Relaxed structures: Y4Ir2AgAuC2

In Y4Ir2AgAuC2, every Y atom was replaced by Er or Lu. Each began in the structure of Y4Ir2AgAuC2, and the atoms and the lattice relaxed within its symmetry.

Y4Ir2AgAuC2 (I4/mmm), relaxed in vdW-DF2 (VASP):
{"group": "I4/mmm", "cell": {"a": 7.267, "c": 7.856}, "sites": [["Ag", "2a", 0, 0, 0], ["Au", "2b", 0, 0, 0.5], ["C", "4d", 0, 0.5, 0.25], ["Ir", "4c", 0, 0.5, 0], ["Y", "8f", 0.25, 0.25, 0.25]]}

Y4Ir2AgAuC2 (I4/mmm), relaxed in PBEsol+SOC (our DFT code):
{"group": "I4/mmm", "cell": {"a": 6.996, "c": 7.66}, "sites": [["Ag", "2a", 0, 0, 0], ["Au", "2b", 0, 0, 0.5], ["C", "4d", 0, 0.5, 0.25], ["Ir", "4c", 0, 0.5, 0], ["Y", "8f", 0.25, 0.25, 0.25]]}

Lu4Ir2AgAuC2 (I4/mmm), relaxed in PBEsol (VASP):
{"group": "I4/mmm", "cell": {"a": 6.788, "c": 7.678}, "sites": [["Ag", "2a", 0, 0, 0], ["Au", "2b", 0, 0, 0.5], ["C", "4d", 0, 0.5, 0.25], ["Ir", "4c", 0, 0.5, 0], ["Lu", "8f", 0.25, 0.25, 0.25]]}

Lu4Ir2AgAuC2 (I4/mmm), relaxed in vdW-DF2 (VASP):
{"group": "I4/mmm", "cell": {"a": 7.076, "c": 7.851}, "sites": [["Ag", "2a", 0, 0, 0], ["Au", "2b", 0, 0, 0.5], ["C", "4d", 0, 0.5, 0.25], ["Ir", "4c", 0, 0.5, 0], ["Lu", "8f", 0.25, 0.25, 0.25]]}

Lu4Ir2AgAuC2 (I4/mmm), relaxed in PBEsol+SOC (our DFT code):
{"group": "I4/mmm", "cell": {"a": 6.766, "c": 7.659}, "sites": [["Ag", "2a", 0, 0, 0], ["Au", "2b", 0, 0, 0.5], ["C", "4d", 0, 0.5, 0.25], ["Ir", "4c", 0, 0.5, 0], ["Lu", "8f", 0.25, 0.25, 0.25]]}
